Relaxed structures: Zn4S2SeTe

One point defect at a time was put into Zn4S2SeTe: S vacancy (site 1 of 4); Se-on-S antisite (site 2 of 4); Zn vacancy (site 1 of 8). The perfect cell has 48 atoms. Its lattice was held, and the atoms relaxed.

Zn4S2SeTe (P3m1), relaxed in r2SCAN:
{"group": "P3m1", "cell": {"a": 3.986, "c": 26.186}, "sites": [["S", "1b", "1/3", "2/3", 0.2296], ["S", "1b", "1/3", "2/3", 0.9714], ["S", "1c", "2/3", "1/3", 0.3458], ["S", "1c", "2/3", "1/3", 0.5876], ["Se", "1b", "1/3", "2/3", 0.4661], ["Se", "1b", "1/3", "2/3", 0.708], ["Te", "1c", "2/3", "1/3", 0.0988], ["Te", "1c", "2/3", "1/3", 0.8405], ["Zn", "1b", "1/3", "2/3", 0.141], ["Zn", "1b", "1/3", "2/3", 0.3721], ["Zn", "1b", "1/3", "2/3", 0.614], ["Zn", "1b", "1/3", "2/3", 0.8828], ["Zn", "1c", "2/3", "1/3", 0.2562], ["Zn", "1c", "2/3", "1/3", 0.4983], ["Zn", "1c", "2/3", "1/3", 0.74], ["Zn", "1c", "2/3", "1/3", 0.9978]]}

Zn4S2SeTe (P3m1), relaxed in PBEsol:
{"group": "P3m1", "cell": {"a": 3.958, "c": 26.026}, "sites": [["S", "1b", "1/3", "2/3", 0.3458], ["S", "1b", "1/3", "2/3", 0.5877], ["S", "1c", "2/3", "1/3", 0.2297], ["S", "1c", "2/3", "1/3", 0.9716], ["Se", "1c", "2/3", "1/3", 0.466], ["Se", "1c", "2/3", "1/3", 0.708], ["Te", "1b", "1/3", "2/3", 0.0986], ["Te", "1b", "1/3", "2/3", 0.8404], ["Zn", "1b", "1/3", "2/3", 0.2561], ["Zn", "1b", "1/3", "2/3", 0.4984], ["Zn", "1b", "1/3", "2/3", 0.74], ["Zn", "1b", "1/3", "2/3", 0.9978], ["Zn", "1c", "2/3", "1/3", 0.1412], ["Zn", "1c", "2/3", "1/3", 0.3719], ["Zn", "1c", "2/3", "1/3", 0.6138], ["Zn", "1c", "2/3", "1/3", 0.883]]}

A neutral S vacancy (site 1 of 4) in Zn4S2SeTe (P3m1), 48-atom cell, relaxed in r2SCAN:
{"group": "P31m", "cell": {"a": 6.904, "c": 26.186}, "sites": [["S", "1a", 0, 0, 0.9727], ["S", "2b", "1/3", "2/3", 0.2262], ["S", "2b", "1/3", "2/3", 0.9769], ["S", "3c", 0, 0.6663, 0.5853], ["S", "3c", 0, 0.672, 0.3393], ["Se", "1a", 0, 0, 0.463], ["Se", "1a", 0, 0, 0.7081], ["Se", "2b", "1/3", "2/3", 0.4612], ["Se", "2b", "1/3", "2/3", 0.7078], ["Te", "3c", 0, 0.6639, 0.8428], ["Te", "3c", 0, 0.6938, 0.1055], ["Zn", "1a", 0, 0, 0.1742], ["Zn", "1a", 0, 0, 0.3689], ["Zn", "1a", 0, 0, 0.6132], ["Zn", "1a", 0, 0, 0.8838], ["Zn", "2b", "1/3", "2/3", 0.1367], ["Zn", "2b", "1/3", "2/3", 0.3661], ["Zn", "2b", "1/3", "2/3", 0.6131], ["Zn", "2b", "1/3", "2/3", 0.8873], ["Zn", "3c", 0, 0.6653, 0.4954], ["Zn", "3c", 0, 0.666, 0.7413], ["Zn", "3c", 0, 0.6705, 0.2491], ["Zn", "3c", 0, 0.6731, 0.0034]]}

A neutral S vacancy (site 1 of 4) in Zn4S2SeTe (P3m1), 48-atom cell, relaxed in PBEsol:
{"group": "P31m", "cell": {"a": 6.855, "c": 26.026}, "sites": [["S", "1a", 0, 0, 0.0272], ["S", "2b", "1/3", "2/3", 0.0222], ["S", "2b", "1/3", "2/3", 0.7742], ["S", "3c", 0, 0.3278, 0.6613], ["S", "3c", 0, 0.3337, 0.4148], ["Se", "1a", 0, 0, 0.2918], ["Se", "1a", 0, 0, 0.5374], ["Se", "2b", "1/3", "2/3", 0.2922], ["Se", "2b", "1/3", "2/3", 0.5394], ["Te", "3c", 0, 0.3023, 0.8939], ["Te", "3c", 0, 0.3371, 0.157], ["Zn", "1a", 0, 0, 0.1162], ["Zn", "1a", 0, 0, 0.387], ["Zn", "1a", 0, 0, 0.6316], ["Zn", "1a", 0, 0, 0.8234], ["Zn", "2b", "1/3", "2/3", 0.1117], ["Zn", "2b", "1/3", "2/3", 0.3872], ["Zn", "2b", "1/3", "2/3", 0.6348], ["Zn", "2b", "1/3", "2/3", 0.8634], ["Zn", "3c", 0, 0.3258, 0.9962], ["Zn", "3c", 0, 0.3265, 0.7518], ["Zn", "3c", 0, 0.3342, 0.2586], ["Zn", "3c", 0, 0.3349, 0.5049]]}

A neutral Se-on-S antisite (site 2 of 4) in Zn4S2SeTe (P3m1), 48-atom cell, relaxed in r2SCAN:
{"group": "P31m", "cell": {"a": 6.904, "c": 26.186}, "sites": [["S", "1a", 0, 0, 0.5878], ["S", "2b", "1/3", "2/3", 0.3455], ["S", "2b", "1/3", "2/3", 0.5888], ["S", "3c", 0, 0.3331, 0.9711], ["S", "3c", 0, 0.3351, 0.2285], ["Se", "1a", 0, 0, 0.3462], ["Se", "3c", 0, 0.3331, 0.7085], ["Se", "3c", 0, 0.3353, 0.4672], ["Te", "1a", 0, 0, 0.0984], ["Te", "1a", 0, 0, 0.8406], ["Te", "2b", "1/3", "2/3", 0.0978], ["Te", "2b", "1/3", "2/3", 0.8405], ["Zn", "1a", 0, 0, 0.2531], ["Zn", "1a", 0, 0, 0.4983], ["Zn", "1a", 0, 0, 0.7403], ["Zn", "1a", 0, 0, 0.9976], ["Zn", "2b", "1/3", "2/3", 0.2556], ["Zn", "2b", "1/3", "2/3", 0.4998], ["Zn", "2b", "1/3", "2/3", 0.7401], ["Zn", "2b", "1/3", "2/3", 0.9971], ["Zn", "3c", 0, 0.3326, 0.6146], ["Zn", "3c", 0, 0.3333, 0.8826], ["Zn", "3c", 0, 0.3345, 0.14], ["Zn", "3c", 0, 0.3451, 0.3734]]}

A neutral Se-on-S antisite (site 2 of 4) in Zn4S2SeTe (P3m1), 48-atom cell, relaxed in PBEsol:
{"group": "P31m", "cell": {"a": 6.855, "c": 26.026}, "sites": [["S", "1a", 0, 0, 0.4122], ["S", "2b", "1/3", "2/3", 0.4111], ["S", "2b", "1/3", "2/3", 0.6546], ["S", "3c", 0, 0.6649, 0.7714], ["S", "3c", 0, 0.6669, 0.0287], ["Se", "1a", 0, 0, 0.6538], ["Se", "3c", 0, 0.6646, 0.5328], ["Se", "3c", 0, 0.6669, 0.2916], ["Te", "1a", 0, 0, 0.1595], ["Te", "1a", 0, 0, 0.9017], ["Te", "2b", "1/3", "2/3", 0.1596], ["Te", "2b", "1/3", "2/3", 0.9025], ["Zn", "1a", 0, 0, 0.0025], ["Zn", "1a", 0, 0, 0.2596], ["Zn", "1a", 0, 0, 0.5017], ["Zn", "1a", 0, 0, 0.7471], ["Zn", "2b", "1/3", "2/3", 0.003], ["Zn", "2b", "1/3", "2/3", 0.2598], ["Zn", "2b", "1/3", "2/3", 0.5001], ["Zn", "2b", "1/3", "2/3", 0.7445], ["Zn", "3c", 0, 0.6545, 0.6267], ["Zn", "3c", 0, 0.6654, 0.8598], ["Zn", "3c", 0, 0.6667, 0.1172], ["Zn", "3c", 0, 0.6675, 0.3856]]}

A neutral Zn vacancy (site 1 of 8) in Zn4S2SeTe (P3m1), 48-atom cell, relaxed in r2SCAN:
{"group": "P31m", "cell": {"a": 6.904, "c": 26.186}, "sites": [["S", "1a", 0, 0, 0.3467], ["S", "1a", 0, 0, 0.5873], ["S", "2b", "1/3", "2/3", 0.3462], ["S", "2b", "1/3", "2/3", 0.5876], ["S", "3c", 0, 0.3324, 0.2308], ["S", "3c", 0, 0.3451, 0.9725], ["Se", "3c", 0, 0.3319, 0.7075], ["Se", "3c", 0, 0.3336, 0.4663], ["Te", "1a", 0, 0, 0.0915], ["Te", "1a", 0, 0, 0.8418], ["Te", "2b", "1/3", "2/3", 0.0986], ["Te", "2b", "1/3", "2/3", 0.8391], ["Zn", "1a", 0, 0, 0.2572], ["Zn", "1a", 0, 0, 0.4979], ["Zn", "1a", 0, 0, 0.7408], ["Zn", "2b", "1/3", "2/3", 0.2565], ["Zn", "2b", "1/3", "2/3", 0.4982], ["Zn", "2b", "1/3", "2/3", 0.7384], ["Zn", "2b", "1/3", "2/3", 0.9909], ["Zn", "3c", 0, 0.32, 0.1421], ["Zn", "3c", 0, 0.3327, 0.6133], ["Zn", "3c", 0, 0.3337, 0.3722], ["Zn", "3c", 0, 0.3375, 0.888]]}

A neutral Zn vacancy (site 1 of 8) in Zn4S2SeTe (P3m1), 48-atom cell, relaxed in PBEsol:
{"group": "P31m", "cell": {"a": 6.855, "c": 26.026}, "sites": [["S", "1a", 0, 0, 0.4126], ["S", "1a", 0, 0, 0.6535], ["S", "2b", "1/3", "2/3", 0.4123], ["S", "2b", "1/3", "2/3", 0.6542], ["S", "3c", 0, 0.6594, 0.0263], ["S", "3c", 0, 0.668, 0.7697], ["Se", "3c", 0, 0.6663, 0.534], ["Se", "3c", 0, 0.6681, 0.2923], ["Te", "1a", 0, 0, 0.158], ["Te", "1a", 0, 0, 0.9107], ["Te", "2b", "1/3", "2/3", 0.1604], ["Te", "2b", "1/3", "2/3", 0.9019], ["Zn", "1a", 0, 0, 0.2588], ["Zn", "1a", 0, 0, 0.5021], ["Zn", "1a", 0, 0, 0.7431], ["Zn", "2b", "1/3", "2/3", 0.0086], ["Zn", "2b", "1/3", "2/3", 0.261], ["Zn", "2b", "1/3", "2/3", 0.5018], ["Zn", "2b", "1/3", "2/3", 0.7442], ["Zn", "3c", 0, 0.6627, 0.1111], ["Zn", "3c", 0, 0.6661, 0.6283], ["Zn", "3c", 0, 0.6672, 0.3866], ["Zn", "3c", 0, 0.6822, 0.8584]]}
